Relaxed structures: MgSnO3

In MgSnO3 at 5 GPa, every Sn atom was replaced by Ge or Pb. Each began in the structure of MgSnO3, and the atoms and the lattice relaxed at 5 GPa within its symmetry.

MgSnO3 (R3c), at 5 GPa, relaxed in LDA (VASP):
{"group": "R3c", "cell": {"a": 5.165, "c": 13.766}, "sites": [["Mg", "6a", 0, 0, 0.2059], ["O", "18b", 0.0341, 0.3664, 0.7665], ["Sn", "6a", 0, 0, 0.4959]]}

MgSnO3 (R3c), at 5 GPa, relaxed in AM05 (SIESTA):
{"group": "R3c", "cell": {"a": 5.262, "c": 13.935}, "sites": [["Mg", "6a", 0, 0, 0.2939], ["O", "18b", 0.0026, 0.2991, 0.8996], ["Sn", "6a", 0, 0, 0.0058]]}

MgPbO3 (R3c), at 5 GPa, relaxed in r2SCAN (our DFT code):
{"group": "R3c", "cell": {"a": 5.346, "c": 14.113}, "sites": [["Mg", "6a", 0, 0, 0.2966], ["O", "18b", 0.0236, 0.3086, 0.897], ["Pb", "6a", 0, 0, 0.0109]]}

MgPbO3 (R3c), at 5 GPa, relaxed in PBEsol (our DFT code):
{"group": "R3c", "cell": {"a": 5.354, "c": 14.108}, "sites": [["Mg", "6a", 0, 0, 0.2966], ["O", "18b", 0.0243, 0.3082, 0.8969], ["Pb", "6a", 0, 0, 0.0112]]}

MgPbO3 (R3c), at 5 GPa, relaxed in LDA (VASP):
{"group": "R3c", "cell": {"a": 5.306, "c": 13.948}, "sites": [["Mg", "6a", 0, 0, 0.2967], ["O", "18b", 0.0244, 0.3845, 0.5634], ["Pb", "6a", 0, 0, 0.0118]]}

MgPbO3 (R3c), at 5 GPa, relaxed in AM05 (SIESTA):
{"group": "R3c", "cell": {"a": 5.411, "c": 14.163}, "sites": [["Mg", "6a", 0, 0, 0.2965], ["O", "18b", 0.0253, 0.3869, 0.5629], ["Pb", "6a", 0, 0, 0.0136]]}
